Relaxed structures: CaZrSi2O7

In CaZrSi2O7, a fraction x of the Si atoms was replaced by Ge. Every composition used one cell of 11 atoms with 2 of these sites, and the atoms and the lattice relaxed.

CaZrSi2O7 (C2), relaxed in LDA (SIESTA):
{"group": "C2", "cell": {"a": 6.782, "b": 8.561, "c": 4.639, "beta": 101.27}, "sites": [["Ca", "2a", 0, 0.0026, 0], ["O", "2b", 0, 0.2354, 0.5], ["O", "4c", 0.1199, 0.7944, 0.2747], ["O", "4c", 0.1982, 0.4493, 0.2331], ["O", "4c", 0.2329, 0.6425, 0.7822], ["Si", "4c", 0.2173, 0.2872, 0.4206], ["Zr", "2a", 0, 0.6066, 0]]}

CaZrSiGeO7 (P1), relaxed in LDA (SIESTA):
11
Lattice="3.4455 -4.2929 0.07 3.4827 4.3231 -0.0584 -0.9526 -0.0723 4.6397" pbc="T T T"
Ca 6.784 0.106 0.248
O 1.691 1.145 0.923
O 4.604 -0.319 1.082
O 3.972 2.531 1.306
Ge 4.559 -1.817 1.988
O 2.906 -2.488 2.19
Si 1.42 -1.922 2.687
O 1.935 2.569 3.447
O 1.588 -0.512 3.478
O 4.352 1.243 3.642
Zr 2.525 0.896 4.575

CaZrGe2O7 (C2), relaxed in PBEsol (our DFT code):
{"group": "C2", "cell": {"a": 6.972, "b": 8.816, "c": 4.889, "beta": 101.6}, "sites": [["Ca", "2a", 0, 0.0036, 0], ["Ge", "4c", 0.2213, 0.2877, 0.4189], ["O", "2b", 0, 0.2174, 0.5], ["O", "4c", 0.1075, 0.7966, 0.2678], ["O", "4c", 0.1914, 0.4575, 0.2276], ["O", "4c", 0.2322, 0.6384, 0.7973], ["Zr", "2a", 0, 0.6101, 0]]}

CaZrGe2O7 (C2), relaxed in LDA (SIESTA):
{"group": "C2", "cell": {"a": 6.938, "b": 8.704, "c": 4.849, "beta": 101.03}, "sites": [["Ca", "2a", 0, 0.0081, 0], ["Ge", "4c", 0.2246, 0.2887, 0.4231], ["O", "2b", 0, 0.215, 0.5], ["O", "4c", 0.1043, 0.7984, 0.2624], ["O", "4c", 0.1974, 0.4589, 0.2243], ["O", "4c", 0.2284, 0.6338, 0.788], ["Zr", "2a", 0, 0.6087, 0]]}
